Orthorhombic RbHgCrF6 from first principles

The starting structure is that of CsCuRhF6 (Imma), with Rh replaced by Cr, Cu replaced by Hg, and Cs replaced by Rb.

VASP relaxed the atoms and the lattice in PBE+U, with PBE PAW potentials (F, Cr_pv, Rb_sv, Hg), a 520 eV cutoff, Gaussian smearing of 0.05 eV, U = 3.7 eV on Cr d and 4×4×4 k-points along the computed cell's own vectors. r2SCAN was run once at that geometry, with no U, from the same starting spins. Its potential for Cr has the 3p shell in the core. The spins are collinear and spin–orbit coupling is left out, so no moment has an orbital part. An atom's moment is the part within a sphere round it, so the atoms' moments needn't add up to the cell's. In a test, such moments on V to Ni lay typically 0.2 to 0.4 μB from measured ordered moments. In a test, a search of spin orders like the one below ended with antiparallel spins for three in four known antiferromagnets, and with parallel ones for seven in eight ferromagnets.

Computing times, on virtual CPUs of a shared server
Method | k-points | Work | Runs | Total CPU time
PBE+U (VASP) | 4×4×4 | 1 cell of 18 atoms, relaxed | 5 | 3.7 h
r2SCAN (VASP) | 4×4×4 | 1 cell of 18 atoms, fixed geometry | 1 | 4.4 h
A total includes any relaxation, mostly from another method's geometry, and further runs for band edges, spin states, other properties or references, whose cells and meshes can differ.

The atoms moved far, or the cell changed much in shape, as it relaxed. So its bonds may not be those of the starting structure. The PBE+U formation energy is against the pure elements, each relaxed by the same method but with no U on Cr. It includes the fitted corrections of Wang et al. (2021) that the Materials Project uses: −0.462 eV for each F and −1.999 eV for each Cr. In a test on known compounds, such values lay typically 0.05 eV per atom from measured enthalpies, and over 0.18 in one case of ten. It doesn't show whether the crystal is stable against other compounds.

The crystal is orthorhombic (Imma). Its 18-atom cell in JSON:
{"lattice_angstrom": [[-3.8017, 3.7983, 5.2785], [3.8017, -3.7983, 5.2785], [3.8017, 3.7983, -5.2785]], "species": ["F", "F", "F", "F", "F", "F", "F", "F", "F", "F", "F", "F", "Cr", "Cr", "Rb", "Rb", "Hg", "Hg"], "fractional": [[0.7081, 0.9581, 0.75], [0.3906, 0.6406, 0.75], [0.8952, 0.6917, 0.8452], [0.3465, 0.05, 0.6548], [0.8952, 0.05, 0.2035], [0.3465, 0.6917, 0.2965], [0.2919, 0.0419, 0.25], [0.6094, 0.3594, 0.25], [0.1048, 0.3083, 0.1548], [0.6535, 0.95, 0.3452], [0.1048, 0.95, 0.7965], [0.6535, 0.3083, 0.7035], [0.5, 0.0, 0.5], [0.0, 0.0, 0.0], [0.9057, 0.6557, 0.25], [0.0943, 0.3443, 0.75], [0.5, 0.0, 0.0], [0.5, 0.5, 0.5]]}

Spin moments in μB, in the same order of atoms:
PBE+U: 0.00 0.00 0.00 0.00 0.00 0.00 0.00 0.00 0.00 0.00 0.00 0.00 2.90 −2.90 0.00 0.00 0.00 0.00
r2SCAN: 0.00 0.00 −0.01 0.01 −0.01 0.01 0.00 0.00 −0.01 0.01 −0.01 0.01 2.85 −2.85 0.00 0.00 0.00 0.00

Property | Method and value
Net spin moment of the 18-atom cell | PBE+U gives 0.00 μB, r2SCAN gives 0.00 μB
Formation energy | PBE+U gives −2.649 eV/atom
Volume | PBE+U gives 16.94 Å³ per atom

In PBE+U the state given has antiparallel spins that cancel, and a gap at the computed k-points. Its spins started with sizes of 4 μB on Cr. The crystal was first relaxed from a start with parallel spins, and one other pattern of signs was then tried at that geometry. That lay 1 meV per atom of Cr below the first state, so it was relaxed in its turn and is the one given. The first had parallel spins, with a net moment of 6.00 μB for this cell. So small a difference leaves the true order open. The relaxation kept the symmetry of the atoms and their starting spins. Any distortions of under 0.02 Å were then averaged out.